Relaxed structures: SO3

In SO3, every S atom was replaced by Se or Te. Each began in the structure of SO3, and the atoms and the lattice relaxed within its symmetry.

SO3 (P21/c), relaxed in optB86b-vdW (VASP):
{"group": "P2_1/c", "cell": {"a": 6.097, "b": 4.065, "c": 8.887, "beta": 109.7}, "sites": [["O", "4e", 0.0025, 0.7262, 0.1629], ["O", "4e", 0.2879, 0.6969, 0.9395], ["O", "4e", 0.2978, 0.1463, 0.2044], ["S", "4e", 0.1819, 0.5248, 0.7945]]}

SO3 (P21/c), relaxed in optPBE-vdW (VASP):
{"group": "P2_1/c", "cell": {"a": 6.148, "b": 4.114, "c": 9.015, "beta": 109.67}, "sites": [["O", "4e", 0.0028, 0.7243, 0.1643], ["O", "4e", 0.2862, 0.6948, 0.9382], ["O", "4e", 0.2971, 0.1401, 0.205], ["S", "4e", 0.1813, 0.5269, 0.7943]]}

SO3 (P21/c), relaxed in r2SCAN+D3(BJ)+SOC (our DFT code):
{"group": "P2_1/c", "cell": {"a": 6.097, "b": 4.046, "c": 8.942, "beta": 109.87}, "sites": [["O", "4e", 0.0032, 0.7267, 0.1661], ["O", "4e", 0.2844, 0.6937, 0.9388], ["O", "4e", 0.2961, 0.1445, 0.2062], ["S", "4e", 0.1794, 0.5241, 0.7946]]}

SO3 (P21/c), relaxed in optB88-vdW (CP2K):
{"group": "P2_1/c", "cell": {"a": 6.044, "b": 4.083, "c": 8.845, "beta": 109.21}, "sites": [["O", "4e", 0.004, 0.7245, 0.1622], ["O", "4e", 0.2893, 0.6983, 0.9405], ["O", "4e", 0.302, 0.1453, 0.204], ["S", "4e", 0.1836, 0.5261, 0.7947]]}

SeO3 (P21/c), relaxed in r2SCAN+D3(BJ) (our DFT code):
{"group": "P2_1/c", "cell": {"a": 6.228, "b": 4.33, "c": 9.103, "beta": 110.47}, "sites": [["O", "4e", 0.0019, 0.7223, 0.1553], ["O", "4e", 0.3084, 0.7201, 0.9549], ["O", "4e", 0.3174, 0.1621, 0.2015], ["Se", "4e", 0.1955, 0.5283, 0.7986]]}

SeO3 (P21/c), relaxed in rVV10 (our DFT code):
{"group": "P2_1/c", "cell": {"a": 6.26, "b": 4.42, "c": 9.082, "beta": 110.12}, "sites": [["O", "4e", 0.0014, 0.7184, 0.15], ["O", "4e", 0.3148, 0.7263, 0.9577], ["O", "4e", 0.3235, 0.159, 0.1994], ["Se", "4e", 0.1996, 0.5326, 0.7989]]}

SeO3 (P21/c), relaxed in optPBE-vdW (VASP):
{"group": "P2_1/c", "cell": {"a": 6.393, "b": 4.434, "c": 9.255, "beta": 110.19}, "sites": [["O", "4e", 0.0014, 0.7208, 0.1525], ["O", "4e", 0.3091, 0.7213, 0.9548], ["O", "4e", 0.3169, 0.1596, 0.1998], ["Se", "4e", 0.1954, 0.5298, 0.798]]}

SeO3 (P21/c), relaxed in r2SCAN+D3(BJ)+SOC (our DFT code):
{"group": "P2_1/c", "cell": {"a": 6.228, "b": 4.329, "c": 9.102, "beta": 110.47}, "sites": [["O", "4e", 0.0019, 0.7223, 0.1553], ["O", "4e", 0.3084, 0.7201, 0.9549], ["O", "4e", 0.3174, 0.1621, 0.2016], ["Se", "4e", 0.1955, 0.5283, 0.7986]]}

SeO3 (P21/c), relaxed in HSE06+D3(BJ) (our DFT code):
{"group": "P2_1/c", "cell": {"a": 6.274, "b": 4.345, "c": 9.211, "beta": 110.25}, "sites": [["O", "4e", 0.0021, 0.7228, 0.1604], ["O", "4e", 0.3028, 0.7139, 0.9519], ["O", "4e", 0.313, 0.1562, 0.201], ["Se", "4e", 0.1915, 0.528, 0.7974]]}

TeO3 (Pnnm), relaxed in r2SCAN+D3(BJ) (our DFT code) (doubtful):
{"group": "Pnnm", "cell": {"a": 4.621, "b": 4.702, "c": 8.608}, "sites": [["O", "4g", 0.2013, 0.1733, 0.5], ["O", "8h", 0.227, 0.1867, 0.1725], ["Te", "4e", 0, 0, 0.3257]]}

TeO3 (Pnnm), relaxed in rVV10 (our DFT code):
{"group": "Pnnm", "cell": {"a": 4.709, "b": 4.807, "c": 8.802}, "sites": [["O", "4g", 0.205, 0.6728, 0.5], ["O", "8h", 0.2297, 0.6798, 0.1694], ["Te", "4f", 0, 0.5, 0.3253]]}

TeO3 (Pnnm), relaxed in optB86b-vdW (VASP):
{"group": "Pnnm", "cell": {"a": 4.658, "b": 4.759, "c": 8.719}, "sites": [["O", "4g", 0.2064, 0.1722, 0.5], ["O", "8h", 0.2309, 0.1797, 0.1699], ["Te", "4e", 0, 0, 0.3257]]}

TeO3 (Pnnm), relaxed in optPBE-vdW (VASP):
{"group": "Pnnm", "cell": {"a": 4.703, "b": 4.799, "c": 8.782}, "sites": [["O", "4g", 0.2039, 0.1724, 0.5], ["O", "8h", 0.2294, 0.1816, 0.1705], ["Te", "4e", 0, 0, 0.3255]]}

TeO3 (Pnnm), relaxed in r2SCAN+D3(BJ)+SOC (our DFT code):
{"group": "Pnnm", "cell": {"a": 4.62, "b": 4.702, "c": 8.607}, "sites": [["O", "4g", 0.2015, 0.1731, 0.5], ["O", "8h", 0.2271, 0.1865, 0.1725], ["Te", "4e", 0, 0, 0.3257]]}

TeO3 (Pnnm), relaxed in HSE06+D3(BJ) (our DFT code):
{"group": "Pnnm", "cell": {"a": 4.599, "b": 4.669, "c": 8.545}, "sites": [["O", "4g", 0.199, 0.1741, 0.5], ["O", "8h", 0.2246, 0.1901, 0.1732], ["Te", "4e", 0, 0, 0.3258]]}

TeO3 (Pnnm), relaxed in optB88-vdW (CP2K):
{"group": "Pnnm", "cell": {"a": 4.737, "b": 4.85, "c": 8.891}, "sites": [["O", "4g", 0.2081, 0.1723, 0.5], ["O", "8h", 0.2324, 0.175, 0.1677], ["Te", "4e", 0, 0, 0.3252]]}
